Co5GaAs (P4/mmm)

This crystal was derived from Pt5GaAs (P4/mmm) by replacing Pt by Co.

How was it computed?
The geometry is from r2SCAN (VASP, 450 eV cutoff) under symmetry constraints. Single-point runs followed with AM05+SOC (VASP). Values from PBEsol (GPAW) follow a separate relaxation.

Computing times, on virtual CPUs of a shared Intel Xeon server
Method | k-points | One run
r2SCAN (VASP) | 10×10×6 | not given
PBEsol (GPAW) | 10×10×6 | 1.8 min on 8 CPUs
AM05+SOC (VASP) | 10×10×6 | not given
One run is the wall time to compute the 7-atom cell from scratch, at fixed geometry with those k-points, plus any analysis of its bands, orbitals and charges, which differs between methods.

r2SCAN tends to overstate a metal's moments. Optical values are for the mean permittivity over polarisations, from direct transitions, broadened by 0.1 eV or more, and lack excitons, local fields and phonons. They have a k-mesh of their own (16×16×10), which can leave them a few per cent off. Free electrons have Gaussian fillings of 0.2 eV here, and an assumed damping of 0.1 eV. In tests on known metals, the reflectance of orange or red light was typically 5 points off, but up to 30 in coloured ones such as copper and gold. Bulk Co5GaAs was computed with parallel spins. At its relaxed geometry under PBEsol, one antiparallel start ends about 25 meV per magnetic atom higher, and no other order was tried. That test may not hold for r2SCAN, which finds much larger moments.

Where are the atoms?
data_Co5GaAs
_symmetry_space_group_name_H-M 'P4/mmm'
_symmetry_Int_Tables_number 123
_cell_length_a 3.891
_cell_length_b 3.891
_cell_length_c 5.617
_cell_angle_alpha 90
_cell_angle_beta 90
_cell_angle_gamma 90
loop_
_atom_site_label
_atom_site_fract_x
_atom_site_fract_y
_atom_site_fract_z
Ga1 0.5 0.5 0
As1 0 0 0.5
Co1 0 0 0
Co2 0 0.5 0.2579

What does the calculation predict?
Property | Method and value
Formation energy (eV/atom) | r2SCAN gives 0.029, PBEsol gives −0.030
Spin moment per atom (μB) | r2SCAN gives 0.83, PBEsol gives 0.66, AM05+SOC gives 0.57
Volume per atom (Å³) | r2SCAN gives 12.15, PBEsol gives 11.87
Reflectance at 589 nm (%) | r2SCAN gives 60.4

It has no band gap in r2SCAN, and the states at the Fermi level are mainly Co d. The hybrid HSE06 in the program VASP has no result, as it failed a test of convergence.

What is known of its stability?
At 0 K, the machine-learned potential PET-OMat-S finds no imaginary vibration in a supercell of 56 atoms. In r2SCAN it is unstable against its elements.